Relaxed structures: PuRu2

One point defect at a time was put into PuRu2: Ru vacancy; Pu vacancy; Ru-on-Pu antisite. The perfect cell has 24 atoms. In each cell the atoms and the lattice relaxed.

PuRu2 (Fd-3m), spin-polarized, relaxed in r2SCAN (doubtful):
{"group": "Fd-3m", "origin": 2, "cell": {"a": 7.53}, "sites": [["Pu", "8b", 0.125, 0.125, 0.625], ["Ru", "16c", 0, 0, 0]]}

A neutral Ru vacancy in PuRu2 (Fd-3m), 24-atom cell, spin-polarized, relaxed in PBEsol:
{"group": "R-3m", "cell": {"a": 10.453, "c": 12.524}, "sites": [["Pu", "6c", 0, 0, 0.3707], ["Pu", "18h", 0.0031, 0.5016, 0.6223], ["Ru", "9e", 0, 0.5, 0], ["Ru", "18g", 0, 0.2463, 0.5], ["Ru", "18h", 0.0816, 0.1632, 0.1601]]}

A neutral Pu vacancy in PuRu2 (Fd-3m), 24-atom cell, spin-polarized, relaxed in PBEsol:
{"group": "P-43m", "cell": {"a": 7.35}, "sites": [["Pu", "3d", 0, 0, 0.5], ["Pu", "4e", 0.2595, 0.2595, 0.7405], ["Ru", "4e", 0.1235, 0.1235, 0.1235], ["Ru", "12i", 0.1313, 0.377, 0.377]]}

A neutral Ru-on-Pu antisite in PuRu2 (Fd-3m), 24-atom cell, spin-polarized, relaxed in PBEsol (doubtful):
{"group": "P-43m", "cell": {"a": 7.344}, "sites": [["Pu", "3d", 0, 0, 0.5], ["Pu", "4e", 0.2514, 0.2514, 0.7486], ["Ru", "1b", 0.5, 0.5, 0.5], ["Ru", "4e", 0.1252, 0.1252, 0.1252], ["Ru", "12i", 0.1359, 0.3804, 0.3804]]}
